Relaxed structures: Cu2O

In Cu2O, one Cu atom in 16 was replaced by Zn or Hg. All runs used one cell of 24 atoms, in which the atoms and the lattice relaxed.

Hg substituting for Cu in Cu2O (Pn-3m), 1 in 16, spin-polarized, relaxed in PBEsol (VASP):
{"group": "R-3m", "cell": {"a": 11.366, "c": 8.45}, "sites": [["Cu", "9e", 0, 0.5, 0], ["Cu", "18f", 0, 0.2442, 0], ["Cu", "18h", 0.0853, 0.1707, 0.6298], ["Hg", "3a", 0, 0, 0], ["O", "6c", 0, 0, 0.287], ["O", "18h", 0.0125, 0.5062, 0.78]]}
